Relaxed structures: Ge3N4

One point defect at a time was put into Ge3N4: N interstitial; Ge interstitial. The perfect cell has 42 atoms. Its lattice was held, and the atoms relaxed.

A neutral N interstitial in Ge3N4 (P63/m), 42-atom cell, spin-polarized, relaxed in PBEsol:
43
Lattice="-4.0283 6.9772 0 -4.0283 -6.9772 0 0 0 9.2538" pbc="T T T"
N -5.163 -4.65 1.015
N -1.453 -2.157 1.015
N -5.469 -0.174 1.015
Ge -2.579 1.177 1.015
Ge -5.747 1.65 1.015
N -4.03 2.319 1.015
Ge -3.765 4.139 1.015
N -4.039 -2.32 2.529
Ge -2.336 -1.668 2.546
N -2.905 4.695 2.538
Ge -4.304 -4.129 2.559
Ge -5.455 -1.173 2.555
N -2.488 0.18 2.566
N -6.652 2.076 2.558
N -1.506 -2.323 4.022
Ge -3.79 4.096 4.013
N -5.181 -4.57 4.124
N -5.439 -0.167 4.087
Ge -2.552 1.187 4.105
Ge -5.738 1.655 4.097
N -4.006 2.302 4.094
Ge -4.227 -4.079 5.642
N -3.891 -2.288 5.642
Ge -2.013 -1.553 5.642
Ge -5.283 -1.128 5.642
N -2.649 0.194 5.642
N -6.594 2.115 5.642
N -3.174 5.067 5.642
N -4.041 6.147 5.642
N -5.181 -4.57 7.16
N -5.439 -0.167 7.197
Ge -2.552 1.187 7.179
Ge -5.738 1.655 7.187
N -4.006 2.302 7.19
N -1.506 -2.323 7.262
Ge -3.79 4.096 7.272
Ge -4.304 -4.129 8.726
Ge -2.336 -1.668 8.738
Ge -5.455 -1.173 8.729
N -2.488 0.18 8.719
N -6.652 2.076 8.727
N -2.905 4.695 8.747
N -4.039 -2.32 8.756

A neutral Ge interstitial in Ge3N4 (P63/m), 42-atom cell, spin-polarized, relaxed in PBEsol:
{"group": "P-3", "cell": {"a": 8.057, "c": 9.254}, "sites": [["Ge", "1b", 0, 0, 0.5], ["Ge", "6g", 0.1666, 0.41, 0.4136], ["Ge", "6g", 0.1681, 0.4071, 0.7499], ["Ge", "6g", 0.1684, 0.4068, 0.0819], ["N", "2d", "1/3", "2/3", 0.0809], ["N", "2d", "1/3", "2/3", 0.4147], ["N", "2d", "1/3", "2/3", 0.7464], ["N", "6g", 0.0228, 0.3312, 0.5814], ["N", "6g", 0.0232, 0.3349, 0.2482], ["N", "6g", 0.0244, 0.3286, 0.9157]]}
